Relaxed structures: KTcCl3

In KTcCl3, one Cl atom in 24 (site 1 of 6) was replaced by S or Se. All runs used one cell of 40 atoms, in which the atoms and the lattice relaxed.

KTcCl3 (Cc), relaxed in r2SCAN:
{"group": "Cc", "cell": {"a": 8.38, "b": 14.023, "c": 8.799, "beta": 94.82}, "sites": [["Cl", "4a", 0.0884, 0.3942, 0.549], ["Cl", "4a", 0.2198, 0.0157, 0.163], ["Cl", "4a", 0.2507, 0.296, 0.2041], ["Cl", "4a", 0.3179, 0.2034, 0.7829], ["Cl", "4a", 0.3518, 0.4848, 0.82], ["Cl", "4a", 0.4825, 0.1063, 0.436], ["K", "4a", 0.0697, 0.1666, 0.4894], ["K", "4a", 0.4945, 0.3338, 0.5023], ["Tc", "4a", 0.1244, 0.4505, 0.171], ["Tc", "4a", 0.4454, 0.0492, 0.8144]]}

KTcCl3 (Cc), relaxed in PBEsol:
{"group": "Cc", "cell": {"a": 8.317, "b": 13.926, "c": 8.768, "beta": 95.48}, "sites": [["Cl", "4a", 0.089, 0.396, 0.5482], ["Cl", "4a", 0.2199, 0.0143, 0.1613], ["Cl", "4a", 0.2501, 0.2959, 0.2052], ["Cl", "4a", 0.3189, 0.2031, 0.7816], ["Cl", "4a", 0.3544, 0.4867, 0.8182], ["Cl", "4a", 0.4842, 0.1047, 0.4353], ["K", "4a", 0.0614, 0.1672, 0.4956], ["K", "4a", 0.4963, 0.3332, 0.5027], ["Tc", "4a", 0.1259, 0.45, 0.1701], ["Tc", "4a", 0.4452, 0.0493, 0.8139]]}

S substituting for Cl (site 1 of 6) in KTcCl3 (Cc), 1 in 24, spin-polarized, relaxed in r2SCAN:
40
Lattice="8.4366 -0.1035 0.1722 -3.2082 -7.0966 -8.8315 -3.3727 6.9372 -8.6536" pbc="T T T"
Cl -5.404 -0.465 -15.833
Tc -2.07 0.483 -15.723
Cl -0.218 -0.334 -14.477
Tc -3.676 0.408 -14.398
S -3.487 -1.729 -13.529
K 1.604 -2.481 -13.142
K 0.705 2.168 -12.765
Cl -2.658 1.471 -12.468
Tc -2.572 -0.809 -11.619
Cl 2.531 0.059 -11.492
Cl -1.616 -2.986 -11.159
Cl 2.635 4.01 -10.972
Cl 3.167 -2.999 -10.362
Cl -1.066 4.023 -10.37
Cl -0.684 0.051 -10.295
Tc 4.249 -0.866 -10.134
Cl 0.29 -5.684 -9.123
Cl 4.511 1.304 -9.093
K 0.333 -2.466 -8.667
K 0.845 2.209 -8.569
K 5.111 -4.87 -8.451
K 4.504 4.51 -8.46
Cl 5.263 -1.651 -8.073
Cl 0.985 5.41 -7.974
Cl 2.025 -0.354 -7.124
Tc 5.436 0.527 -6.991
Cl -1.954 2.776 -6.856
Cl 2.239 -4.255 -6.774
Cl -1.465 -4.356 -6.064
Cl 2.797 2.743 -6.102
Cl -1.254 -0.282 -5.795
Tc 3.793 0.568 -5.782
Cl 3.967 -1.596 -4.682
K 0.542 -2.35 -4.414
K -0.274 2.231 -4.118
Cl 4.756 1.402 -3.712
Cl 1.569 0.14 -2.733
Tc 4.967 -0.764 -2.626
Tc 3.343 -0.758 -1.39
Cl 6.749 0.169 -1.314

S substituting for Cl (site 1 of 6) in KTcCl3 (Cc), 1 in 24, spin-polarized, relaxed in PBEsol:
40
Lattice="8.4633 -0.2527 0.0178 -2.9319 -7.1439 -8.8297 -3.3536 6.8303 -8.4302" pbc="T T T"
Cl -5.167 -0.595 -15.615
Tc -1.822 0.289 -15.563
Cl 0.026 -0.494 -14.344
Tc -3.425 0.235 -14.213
S -3.242 -1.902 -13.385
K 1.958 -2.686 -13.261
K 0.924 1.925 -12.613
Cl -2.387 1.321 -12.337
Cl 2.807 -0.224 -11.553
Tc -2.341 -0.942 -11.507
Cl -1.472 -3.116 -11.003
Cl 2.61 3.795 -10.758
Cl 3.433 -3.214 -10.422
Cl -0.429 -0.119 -10.254
Tc 4.495 -1.104 -10.175
Cl -1.006 3.859 -10.22
Cl 0.551 -5.841 -9.184
Cl 4.767 1.034 -9.157
K 0.722 -2.644 -8.854
K 4.754 4.228 -8.568
K 5.245 -5.043 -8.423
K 0.836 2.108 -8.402
Cl 5.437 -1.831 -8.1
Cl 0.942 5.289 -7.785
Cl 2.129 -0.473 -7.159
Tc 5.582 0.316 -7.024
Cl 2.453 -4.367 -6.848
Cl -1.842 2.682 -6.72
Cl 3.017 2.593 -6.24
Cl -1.211 -4.439 -6.066
Tc 3.902 0.412 -5.85
Cl -1.213 -0.315 -5.61
Cl 4.022 -1.699 -4.709
K 0.776 -2.394 -4.606
K -0.372 2.139 -3.883
Cl 4.791 1.241 -3.783
Cl 1.591 0.012 -2.776
Tc 4.996 -0.878 -2.673
Tc 3.352 -0.839 -1.442
Cl 6.774 0.023 -1.381

Se substituting for Cl (site 1 of 6) in KTcCl3 (Cc), 1 in 24, spin-polarized, relaxed in r2SCAN:
40
Lattice="8.4289 -0.0662 0.1486 -3.2112 -7.0987 -8.835 -3.3206 6.9898 -8.7116" pbc="T T T"
Cl -5.322 -0.32 -16.064
Tc -2.003 0.581 -15.813
Cl -0.151 -0.229 -14.557
Tc -3.646 0.506 -14.54
Se -3.532 -1.765 -13.657
K 1.371 -2.44 -12.98
K 0.729 2.264 -12.814
Cl -2.678 1.478 -12.539
Tc -2.584 -0.775 -11.637
Cl 2.502 0.141 -11.499
Cl -1.61 -2.951 -11.179
Cl 2.718 4.073 -11.054
Cl 3.129 -2.928 -10.373
Cl -0.979 4.115 -10.436
Cl -0.693 0.091 -10.335
Tc 4.233 -0.801 -10.175
Cl 0.389 -5.636 -9.187
Cl 4.527 1.366 -9.136
K 0.245 -2.405 -8.579
K 0.893 2.256 -8.619
K 5.023 -4.791 -8.468
K 4.545 4.573 -8.461
Cl 5.272 -1.607 -8.134
Cl 1.102 5.508 -8.071
Cl 2.075 -0.308 -7.176
Tc 5.47 0.565 -7.053
Cl -1.895 2.763 -6.905
Cl 2.215 -4.2 -6.755
Cl -1.478 -4.313 -6.096
Cl 2.842 2.777 -6.131
Cl -1.192 -0.31 -5.874
Tc 3.84 0.6 -5.825
Cl 4.022 -1.567 -4.729
K 0.501 -2.36 -4.335
K -0.295 2.165 -4.111
Cl 4.834 1.419 -3.762
Cl 1.657 0.181 -2.808
Tc 5.019 -0.748 -2.668
Tc 3.399 -0.718 -1.427
Cl 6.834 0.164 -1.389

Se substituting for Cl (site 1 of 6) in KTcCl3 (Cc), 1 in 24, spin-polarized, relaxed in PBEsol:
40
Lattice="8.3697 -0.1127 0.0959 -3.095 -7.0907 -8.7836 -3.2841 6.9244 -8.5842" pbc="T T T"
Cl -5.209 -0.341 -15.905
Tc -1.897 0.519 -15.664
Cl -0.071 -0.262 -14.409
Tc -3.552 0.446 -14.388
Se -3.459 -1.829 -13.55
K 1.405 -2.502 -12.884
K 0.786 2.183 -12.671
Cl -2.59 1.42 -12.42
Tc -2.496 -0.818 -11.56
Cl 2.55 0.037 -11.445
Cl -1.55 -2.974 -11.097
Cl 2.723 3.982 -10.921
Cl 3.178 -2.98 -10.329
Cl -0.606 0.025 -10.299
Cl -0.934 4.046 -10.312
Tc 4.266 -0.877 -10.132
Cl 0.494 -5.683 -9.158
Cl 4.578 1.258 -9.113
K 0.329 -2.443 -8.557
K 0.878 2.196 -8.5
K 4.982 -4.822 -8.393
K 4.603 4.452 -8.419
Cl 5.301 -1.649 -8.116
Cl 1.095 5.464 -7.948
Cl 2.112 -0.35 -7.149
Tc 5.499 0.491 -7.044
Cl -1.825 2.712 -6.832
Cl 2.255 -4.217 -6.732
Cl -1.389 -4.322 -6.059
Cl 2.896 2.7 -6.133
Cl -1.122 -0.312 -5.83
Tc 3.858 0.538 -5.812
Cl 4.041 -1.589 -4.712
K 0.508 -2.373 -4.302
K -0.285 2.122 -4.037
Cl 4.835 1.337 -3.771
Cl 1.674 0.126 -2.813
Tc 5.02 -0.79 -2.673
Tc 3.387 -0.744 -1.429
Cl 6.824 0.097 -1.416

Se substituting for Cl (site 1 of 6) in KTcCl3 (Cc), 1 in 24, spin-polarized, relaxed in HSE06:
40
Lattice="8.5495 -0.1562 -0.0243 -3.0001 -7.2486 -8.9021 -3.2642 7.0722 -8.6666" pbc="T T T"
Cl -5.113 -0.371 -16.066
Tc -1.777 0.476 -15.877
Cl 0.088 -0.297 -14.635
Tc -3.392 0.425 -14.598
Se -3.308 -1.84 -13.702
K 1.671 -2.573 -13.189
K 1.007 2.18 -12.88
Cl -2.443 1.397 -12.607
Tc -2.37 -0.829 -11.696
Cl 2.832 -0.03 -11.696
Cl -1.419 -3.005 -11.246
Cl 2.851 4.103 -11.117
Cl 3.488 -3.06 -10.588
Cl -0.444 0.002 -10.453
Cl -0.799 4.15 -10.491
Tc 4.591 -0.939 -10.403
Cl 0.623 -5.855 -9.332
Cl 4.853 1.209 -9.34
K 0.61 -2.541 -8.813
K 4.851 4.493 -8.667
K 0.909 2.248 -8.561
K 5.172 -4.981 -8.536
Cl 5.563 -1.712 -8.326
Cl 1.165 5.575 -8.097
Cl 2.279 -0.349 -7.346
Tc 5.697 0.442 -7.212
Cl 2.388 -4.394 -6.885
Cl -1.801 2.724 -6.893
Cl 3.148 2.711 -6.369
Cl -1.266 -4.48 -6.174
Tc 4.062 0.514 -6.013
Cl -1.097 -0.293 -5.837
Cl 4.163 -1.618 -4.851
K 0.514 -2.458 -4.367
K -0.301 2.177 -3.994
Cl 4.96 1.332 -3.915
Cl 1.737 0.089 -2.907
Tc 5.107 -0.803 -2.774
Tc 3.496 -0.765 -1.541
Cl 6.937 0.086 -1.513
